Relaxed structures: In8PAs7

One point defect at a time was put into In8PAs7: P-on-As antisite (site 2 of 3); As-on-In antisite (site 1 of 4). The perfect cell has 32 atoms. Its lattice was held, and the atoms relaxed.

A neutral P-on-As antisite (site 2 of 3) in In8PAs7 (R3), 32-atom cell, relaxed in PBE (GPAW):
{"group": "R3", "cell": {"a": 10.606, "c": 26.054}, "sites": [["As", "3a", 0, 0, 0.9306], ["As", "9b", 0.0163, 0.2598, 0.6896], ["As", "9b", 0.0196, 0.2618, 0.1883], ["As", "9b", 0.088, 0.6817, 0.4775], ["As", "9b", 0.0892, 0.6829, 0.9777], ["In", "3a", 0, 0, 0.1694], ["In", "3a", 0, 0, 0.3303], ["In", "3a", 0, 0, 0.6704], ["In", "3a", 0, 0, 0.8291], ["In", "9b", 0.0474, 0.2741, 0.9423], ["In", "9b", 0.0487, 0.2661, 0.4424], ["In", "9b", 0.113, 0.7116, 0.2244], ["In", "9b", 0.1144, 0.7129, 0.724], ["P", "3a", 0, 0, 0.0711], ["P", "3a", 0, 0, 0.4286], ["P", "3a", 0, 0, 0.572]]}

A neutral As-on-In antisite (site 1 of 4) in In8PAs7 (R3), 32-atom cell, relaxed in PBE (GPAW):
{"group": "R3", "cell": {"a": 10.606, "c": 26.054}, "sites": [["As", "3a", 0, 0, 0.1765], ["As", "3a", 0, 0, 0.4292], ["As", "3a", 0, 0, 0.9347], ["As", "9b", 0.0156, 0.2598, 0.1847], ["As", "9b", 0.0195, 0.2606, 0.6878], ["As", "9b", 0.0878, 0.6826, 0.9775], ["As", "9b", 0.0884, 0.679, 0.4787], ["In", "3a", 0, 0, 0.3281], ["In", "3a", 0, 0, 0.6682], ["In", "3a", 0, 0, 0.8322], ["In", "9b", 0.0491, 0.2765, 0.9404], ["In", "9b", 0.0549, 0.2742, 0.4405], ["In", "9b", 0.1153, 0.7136, 0.7259], ["In", "9b", 0.1156, 0.7158, 0.2233], ["P", "3a", 0, 0, 0.0846], ["P", "3a", 0, 0, 0.5699]]}
